Relaxed structures: W

Films of W with (311) faces were cut to different thicknesses. Each has the bulk's composition, and bare surfaces. The in-plane lattice was held at the bulk's, and all atoms relaxed.

The (311) surface of W (Pm-3n), 3.6 Å film, relaxed in r2SCAN:
19
Lattice="7.1461 0 0 -3.5731 11.8505 0 0 0 16.0344" pbc="T T F"
W -0.493 8.697 6.909
W 2.184 9.616 6.909
W 1.487 6.562 6.953
W 4.077 7.661 6.98
W -2.385 10.653 6.98
W 0.206 11.751 6.952
W 1.491 2.01 7.516
W 3.776 4.456 7.517
W 6.206 0.403 8.017
W -0.94 3.232 8.017
W -0.94 6.061 8.017
W 3.776 2.008 8.518
W 1.491 4.454 8.519
W 3.779 6.564 9.083
W 1.188 7.662 9.055
W -1.389 8.698 9.126
W 3.081 9.617 9.126
W 0.504 10.653 9.054
W -2.086 11.752 9.081

The (311) surface of W (Pm-3n), 3.6 Å film, relaxed in PBEsol:
19
Lattice="7.1164 0 0 -3.5582 11.8012 0 0 0 16.0344" pbc="T T F"
W -0.486 8.662 6.909
W 2.174 9.579 6.909
W 1.498 6.547 6.954
W 4.063 7.64 6.976
W -2.377 10.599 6.977
W 0.188 11.692 6.958
W 1.475 1.982 7.523
W 3.766 4.449 7.522
W 6.18 0.397 8.018
W -0.938 3.218 8.017
W -0.937 6.04 8.016
W 3.766 1.988 8.513
W 1.475 4.455 8.511
W 3.746 6.546 9.077
W 1.182 7.639 9.057
W -1.384 8.659 9.125
W 3.072 9.577 9.126
W 0.505 10.598 9.059
W -2.06 11.691 9.08

The (311) surface of W (Pm-3n), 4.4 Å film, relaxed in r2SCAN:
23
Lattice="7.1461 0 0 -3.5731 11.8505 0 0 0 16.793" pbc="T T F"
W 3.003 3.464 6.708
W 1.738 6.629 6.922
W -0.314 8.575 7.098
W 2.482 9.511 7.106
W 1.106 1.872 7.248
W -1.953 10.827 7.3
W 3.769 0.955 7.395
W 4.271 7.823 7.539
W 5.609 3.148 7.689
W 6.486 0.279 8.123
W 0.831 4.445 8.23
W 3.573 5.387 8.397
W -0.831 6.328 8.563
W 0.66 10.494 8.67
W 1.538 7.625 9.104
W 2.875 2.95 9.254
W 3.377 9.819 9.398
W -1.106 8.902 9.545
W -1.62 11.797 9.493
W 4.664 1.262 9.687
W 0.314 2.198 9.695
W 5.409 4.144 9.871
W 4.143 7.309 10.085

The (311) surface of W (Pm-3n), 4.4 Å film, relaxed in PBEsol:
23
Lattice="7.1164 0 0 -3.5582 11.8012 0 0 0 16.793" pbc="T T F"
W 3 3.445 6.705
W 1.733 6.6 6.942
W -0.298 8.542 7.098
W 2.462 9.472 7.102
W 1.108 1.867 7.255
W -1.951 10.77 7.305
W 3.755 0.956 7.394
W 4.259 7.802 7.535
W 5.585 3.123 7.676
W 6.457 0.272 8.104
W 0.834 4.423 8.248
W 3.558 5.364 8.397
W -0.834 6.305 8.545
W 0.659 10.456 8.689
W 1.531 7.605 9.117
W 2.858 2.927 9.258
W 3.361 9.773 9.399
W -1.108 8.862 9.538
W -1.607 11.76 9.488
W 4.655 1.256 9.691
W 0.298 2.187 9.695
W 5.384 4.128 9.851
W 4.116 7.283 10.088

The (311) surface of W (Pm-3n), 5.1 Å film, relaxed in r2SCAN:
27
Lattice="7.1461 0 0 -3.5731 11.8505 0 0 0 17.5516" pbc="T T F"
W 1.818 6.871 6.431
W 3.217 3.086 6.534
W -0.166 8.972 7.25
W 1.182 1.822 7.304
W 2.29 9.988 7.285
W 4.197 8.094 7.519
W -2.17 10.843 7.513
W 3.847 0.389 7.701
W 3.487 5.37 7.747
W 5.469 3.193 7.783
W 0.95 4.571 7.927
W -1.029 6.275 7.881
W 6.488 0.532 8.418
W 1.584 7.541 8.776
W 2.915 2.7 9.134
W 0.95 10.512 9.625
W -1.029 8.807 9.671
W 1.896 0.039 9.768
W 3.487 9.713 9.804
W 0.274 2.843 9.851
W 4.976 4.239 10.038
W 4.197 6.989 10.033
W 4.755 1.41 10.248
W 2.29 5.095 10.267
W -0.166 6.111 10.302
W 6.79 0.146 11.017
W 1.818 8.211 11.121

The (311) surface of W (Pm-3n), 5.1 Å film, relaxed in PBEsol:
27
Lattice="7.1164 0 0 -3.5582 11.8012 0 0 0 17.5516" pbc="T T F"
W 1.784 6.824 6.448
W 3.217 3.049 6.574
W -0.167 8.936 7.244
W 1.198 1.79 7.309
W 2.264 9.933 7.273
W 4.182 8.045 7.518
W -2.193 10.758 7.488
W 3.787 0.358 7.706
W 5.481 3.152 7.829
W 3.503 5.338 7.776
W 0.966 4.57 7.916
W -1.015 6.247 7.886
W 6.44 0.517 8.393
W 1.596 7.51 8.776
W 2.882 2.701 9.158
W 0.966 10.45 9.635
W 1.923 0.067 9.723
W -1.015 8.773 9.666
W 0.229 2.86 9.845
W 3.503 9.682 9.775
W 4.182 6.974 10.033
W 4.924 4.261 10.064
W 4.756 1.429 10.242
W 2.264 5.087 10.279
W -0.167 6.083 10.308
W 6.775 0.17 10.977
W 1.784 8.196 11.103

The (311) surface of W (Pm-3n), 5.9 Å film, relaxed in r2SCAN:
31
Lattice="7.1461 0 0 -3.5731 11.8505 0 0 0 18.3103" pbc="T T F"
W 1.833 6.468 6.682
W 2.733 3.613 6.848
W 2.475 9.575 6.803
W 0.048 8.546 6.874
W -1.721 10.552 7.236
W 4.397 7.942 7.345
W 1.08 1.887 7.416
W 3.647 1.103 7.64
W 5.483 3.173 8.036
W 6.33 0.331 8.085
W -0.892 6.315 8.09
W 3.642 5.435 8.331
W 0.857 4.549 8.645
W 0.868 10.539 8.733
W 1.746 7.56 8.867
W 3.573 9.696 9.155
W -1.746 11.832 9.443
W -0.868 8.853 9.577
W 2.716 2.992 9.665
W -0.069 2.106 9.979
W 4.465 1.226 10.22
W 4.39 7.211 10.225
W 5.236 4.368 10.274
W -0.074 6.438 10.67
W 2.493 5.654 10.894
W 2.749 11.45 10.965
W 1.721 8.84 11.074
W -0.048 10.845 11.436
W 0.84 3.929 11.462
W -2.475 9.816 11.507
W 1.74 1.073 11.628

The (311) surface of W (Pm-3n), 5.9 Å film, relaxed in PBEsol:
31
Lattice="7.1164 0 0 -3.5582 11.8012 0 0 0 18.3103" pbc="T T F"
W 1.814 6.438 6.708
W 2.453 9.516 6.816
W 2.789 3.557 6.869
W 0.033 8.496 6.891
W -1.733 10.48 7.236
W 4.37 7.89 7.347
W 1.067 1.895 7.413
W 3.629 1.075 7.637
W 5.471 3.16 8.042
W 6.315 0.325 8.085
W -0.9 6.276 8.112
W 3.616 5.415 8.345
W 0.849 4.527 8.661
W 0.864 10.496 8.739
W 1.736 7.529 8.887
W 3.558 9.655 9.155
W -1.736 11.782 9.423
W 2.709 2.983 9.649
W -0.864 8.815 9.571
W -0.058 2.095 9.965
W 4.459 1.234 10.198
W 4.36 7.185 10.225
W 5.203 4.35 10.269
W -0.071 6.435 10.673
W 2.492 5.615 10.897
W 2.746 11.421 10.963
W 1.733 8.831 11.074
W 0.77 3.952 11.441
W -0.033 10.815 11.419
W -2.453 9.795 11.494
W 1.744 1.071 11.602
